Relaxed structures: Mg5ScPd3Zn3

In Mg5ScPd3Zn3, every Sc atom was replaced by Y, Zr or Lu. Each began in the structure of Mg5ScPd3Zn3, and the atoms and the lattice relaxed within its symmetry.

Mg5ScPd3Zn3 (Imm2), relaxed in PBEsol (our DFT code):
{"group": "Imm2", "cell": {"a": 4.546, "b": 13.591, "c": 6.41}, "sites": [["Mg", "2a", 0, 0, 0.2514], ["Mg", "4d", 0, 0.3333, 0.2496], ["Mg", "4d", 0, 0.3335, 0.75], ["Pd", "2b", 0, 0.5, 0.0068], ["Pd", "4d", 0, 0.1644, 0.9973], ["Sc", "2a", 0, 0, 0.7507], ["Zn", "2b", 0, 0.5, 0.5043], ["Zn", "4d", 0, 0.168, 0.4965]]}

Mg5ScPd3Zn3 (Imm2), relaxed in SOGGA (VASP):
{"group": "Imm2", "cell": {"a": 4.535, "b": 13.564, "c": 6.401}, "sites": [["Mg", "2a", 0, 0, 0.2515], ["Mg", "4d", 0, 0.3334, 0.75], ["Mg", "4d", 0, 0.3334, 0.2495], ["Pd", "2b", 0, 0.5, 0.0059], ["Pd", "4d", 0, 0.1645, 0.9977], ["Sc", "2a", 0, 0, 0.7507], ["Zn", "2b", 0, 0.5, 0.5051], ["Zn", "4d", 0, 0.1682, 0.4962]]}

Mg5ScPd3Zn3 (Imm2), relaxed in HSE06 (our DFT code):
{"group": "Imm2", "cell": {"a": 4.593, "b": 13.735, "c": 6.49}, "sites": [["Mg", "2a", 0, 0, 0.2513], ["Mg", "4d", 0, 0.3334, 0.7501], ["Mg", "4d", 0, 0.3339, 0.2496], ["Pd", "2b", 0, 0.5, 0.0069], ["Pd", "4d", 0, 0.1642, 0.9974], ["Sc", "2a", 0, 0, 0.7507], ["Zn", "2b", 0, 0.5, 0.5063], ["Zn", "4d", 0, 0.1685, 0.4953]]}

Mg5ScPd3Zn3 (Imm2), relaxed in HISS (our DFT code):
{"group": "Imm2", "cell": {"a": 4.589, "b": 13.726, "c": 6.491}, "sites": [["Mg", "2a", 0, 0, 0.2512], ["Mg", "4d", 0, 0.3334, 0.7501], ["Mg", "4d", 0, 0.3338, 0.2496], ["Pd", "2b", 0, 0.5, 0.0069], ["Pd", "4d", 0, 0.1641, 0.9974], ["Sc", "2a", 0, 0, 0.7507], ["Zn", "2b", 0, 0.5, 0.506], ["Zn", "4d", 0, 0.1684, 0.4955]]}

Mg5ScPd3Zn3 (Imm2), relaxed in WC (SIESTA):
{"group": "Imm2", "cell": {"a": 4.545, "b": 13.599, "c": 6.418}, "sites": [["Mg", "2a", 0, 0, 0.2512], ["Mg", "4d", 0, 0.3327, 0.2496], ["Mg", "4d", 0, 0.3338, 0.75], ["Pd", "2b", 0, 0.5, 0.0089], ["Pd", "4d", 0, 0.1639, 0.9961], ["Sc", "2a", 0, 0, 0.7506], ["Zn", "2b", 0, 0.5, 0.5021], ["Zn", "4d", 0, 0.1675, 0.498]]}

YMg5Pd3Zn3 (Imm2), relaxed in SOGGA (VASP):
{"group": "Imm2", "cell": {"a": 4.617, "b": 13.74, "c": 6.471}, "sites": [["Mg", "2a", 0, 0, 0.2535], ["Mg", "4d", 0, 0.3304, 0.7495], ["Mg", "4d", 0, 0.3366, 0.248], ["Pd", "2b", 0, 0.5, 0.9847], ["Pd", "4d", 0, 0.1697, 0.0085], ["Y", "2a", 0, 0, 0.7529], ["Zn", "2b", 0, 0.5, 0.5295], ["Zn", "4d", 0, 0.1728, 0.4836]]}

YMg5Pd3Zn3 (Imm2), relaxed in r2SCAN (our DFT code):
{"group": "Imm2", "cell": {"a": 4.647, "b": 13.845, "c": 6.528}, "sites": [["Mg", "2a", 0, 0, 0.254], ["Mg", "4d", 0, 0.3305, 0.7494], ["Mg", "4d", 0, 0.3359, 0.2475], ["Pd", "2b", 0, 0.5, 0.9836], ["Pd", "4d", 0, 0.1703, 0.0087], ["Y", "2a", 0, 0, 0.7534], ["Zn", "2b", 0, 0.5, 0.5312], ["Zn", "4d", 0, 0.1732, 0.4833]]}

YMg5Pd3Zn3 (Imm2), relaxed in HSE06 (our DFT code):
{"group": "Imm2", "cell": {"a": 4.684, "b": 13.924, "c": 6.566}, "sites": [["Mg", "2b", 0, 0.5, 0.7458], ["Mg", "4d", 0, 0.1634, 0.7526], ["Mg", "4d", 0, 0.1693, 0.2504], ["Pd", "2a", 0, 0, 0.015], ["Pd", "4d", 0, 0.3299, 0.9915], ["Y", "2b", 0, 0.5, 0.2466], ["Zn", "2a", 0, 0, 0.4695], ["Zn", "4d", 0, 0.3268, 0.517]]}

Mg5ZrPd3Zn3 (Imm2), relaxed in SOGGA (VASP):
{"group": "Imm2", "cell": {"a": 4.54, "b": 13.564, "c": 6.456}, "sites": [["Mg", "2a", 0, 0, 0.2511], ["Mg", "4d", 0, 0.3319, 0.2502], ["Mg", "4d", 0, 0.3336, 0.7498], ["Pd", "2b", 0, 0.5, 0.0132], ["Pd", "4d", 0, 0.1632, 0.997], ["Zn", "2b", 0, 0.5, 0.5013], ["Zn", "4d", 0, 0.1673, 0.4956], ["Zr", "2a", 0, 0, 0.749]]}

Mg5ZrPd3Zn3 (Imm2), relaxed in r2SCAN (our DFT code):
{"group": "Imm2", "cell": {"a": 4.571, "b": 13.665, "c": 6.497}, "sites": [["Mg", "2a", 0, 0, 0.2509], ["Mg", "4d", 0, 0.3317, 0.2503], ["Mg", "4d", 0, 0.3333, 0.7497], ["Pd", "2b", 0, 0.5, 0.0124], ["Pd", "4d", 0, 0.1633, 0.9978], ["Zn", "2b", 0, 0.5, 0.5026], ["Zn", "4d", 0, 0.1673, 0.4946], ["Zr", "2a", 0, 0, 0.749]]}

Mg5ZrPd3Zn3 (Imm2), relaxed in HSE06 (our DFT code):
{"group": "Imm2", "cell": {"a": 4.598, "b": 13.737, "c": 6.539}, "sites": [["Mg", "2b", 0, 0.5, 0.7495], ["Mg", "4d", 0, 0.1661, 0.2505], ["Mg", "4d", 0, 0.168, 0.7494], ["Pd", "2a", 0, 0, 0.9822], ["Pd", "4d", 0, 0.3372, 0.0035], ["Zn", "2a", 0, 0, 0.5007], ["Zn", "4d", 0, 0.3331, 0.5051], ["Zr", "2b", 0, 0.5, 0.2508]]}

LuMg5Pd3Zn3 (Imm2), relaxed in SOGGA (VASP):
{"group": "Imm2", "cell": {"a": 4.584, "b": 13.673, "c": 6.445}, "sites": [["Lu", "2a", 0, 0, 0.7517], ["Mg", "2a", 0, 0, 0.2524], ["Mg", "4d", 0, 0.3314, 0.7498], ["Mg", "4d", 0, 0.3357, 0.2487], ["Pd", "2b", 0, 0.5, 0.9915], ["Pd", "4d", 0, 0.1677, 0.0045], ["Zn", "2b", 0, 0.5, 0.5216], ["Zn", "4d", 0, 0.1713, 0.4883]]}

LuMg5Pd3Zn3 (Imm2), relaxed in r2SCAN (our DFT code):
{"group": "Imm2", "cell": {"a": 4.609, "b": 13.761, "c": 6.496}, "sites": [["Lu", "2a", 0, 0, 0.7519], ["Mg", "2a", 0, 0, 0.2526], ["Mg", "4d", 0, 0.3316, 0.7498], ["Mg", "4d", 0, 0.335, 0.2485], ["Pd", "2b", 0, 0.5, 0.992], ["Pd", "4d", 0, 0.1676, 0.0039], ["Zn", "2b", 0, 0.5, 0.5218], ["Zn", "4d", 0, 0.1714, 0.4886]]}

LuMg5Pd3Zn3 (Imm2), relaxed in HSE06 (our DFT code):
{"group": "Imm2", "cell": {"a": 4.65, "b": 13.859, "c": 6.546}, "sites": [["Lu", "2a", 0, 0, 0.7521], ["Mg", "2a", 0, 0, 0.253], ["Mg", "4d", 0, 0.3314, 0.75], ["Mg", "4d", 0, 0.3359, 0.2482], ["Pd", "2b", 0, 0.5, 0.991], ["Pd", "4d", 0, 0.168, 0.0048], ["Zn", "2b", 0, 0.5, 0.5241], ["Zn", "4d", 0, 0.172, 0.487]]}

LuMg5Pd3Zn3 (Imm2), relaxed in HISS (our DFT code):
{"group": "Imm2", "cell": {"a": 4.645, "b": 13.844, "c": 6.551}, "sites": [["Lu", "2a", 0, 0, 0.7523], ["Mg", "2a", 0, 0, 0.2529], ["Mg", "4d", 0, 0.3316, 0.7499], ["Mg", "4d", 0, 0.3356, 0.2481], ["Pd", "2b", 0, 0.5, 0.9913], ["Pd", "4d", 0, 0.1679, 0.0045], ["Zn", "2b", 0, 0.5, 0.5232], ["Zn", "4d", 0, 0.1718, 0.4876]]}

LuMg5Pd3Zn3 (Imm2), relaxed in WC (SIESTA):
{"group": "Imm2", "cell": {"a": 4.589, "b": 13.695, "c": 6.464}, "sites": [["Lu", "2b", 0, 0.5, 0.2487], ["Mg", "2b", 0, 0.5, 0.7483], ["Mg", "4d", 0, 0.1656, 0.7506], ["Mg", "4d", 0, 0.1674, 0.2501], ["Pd", "2a", 0, 0, 0.0035], ["Pd", "4d", 0, 0.3328, 0.9984], ["Zn", "2a", 0, 0, 0.4853], ["Zn", "4d", 0, 0.3297, 0.508]]}
